Computed properties of FeRu6Sb (P4/mmm)

FeRu6Sb was built from FeNi6Sb (P4/mmm; itself made from Ni3Fe by substitution) by replacing Ni by Ru.

Method
We optimised the atoms and lattice with plane-wave PBEsol in VASP, keeping the symmetry. For comparison we relaxed it with the machine-learned potential PET-OMat-S.

Computing times, on virtual CPUs of a shared Intel Xeon server
Method | k-points | One run
PBEsol (VASP) | 10×10×5 | 81 s on 2 CPUs
r2SCAN (VASP) | 10×10×5 | 6.6 min on 2 CPUs
PET-OMat-S | n/a | under 1 s on 1 CPU
One run is the wall time to compute the 8-atom cell from scratch, at fixed geometry with those k-points, plus any analysis of its bands, orbitals and charges, which differs between methods.

The properties listed below are for a state with no moment on Fe. The density of states is a broadened average over interpolated bands, and can be 20% or more from the value at the Fermi level itself.

Structure
The crystal is tetragonal (P4/mmm). Its primitive cell in JSON:
{"lattice_angstrom": [[3.8005, 0.0, 0.0], [0.0, 3.8005, 0.0], [0.0, 0.0, 7.5918]], "species": ["Fe", "Ru", "Ru", "Ru", "Ru", "Ru", "Ru", "Sb"], "fractional": [[0.0, 0.0, 0.5], [0.5, 0.5, 0.0], [0.5, 0.0, 0.2702], [0.0, 0.5, 0.2702], [0.5, 0.5, 0.5], [0.5, 0.0, 0.7298], [0.0, 0.5, 0.7298], [0.0, 0.0, 0.0]]}

Properties
Method | Formation energy (eV/atom) | Volume per atom (Å³) | Bulk modulus (GPa) | Density of states at E_F (states/eV per atom)
PBEsol | 0.184 | 13.71 | n/a | 1.11
PET-OMat-S | 0.201 | 14.22 | 208 | n/a

It has no band gap in PBEsol, and the states at the Fermi level are mainly Ru d.

Stability
At 0 K, PET-OMat-S finds no imaginary vibration in a supercell of 32 atoms. In PBEsol it is unstable against its elements.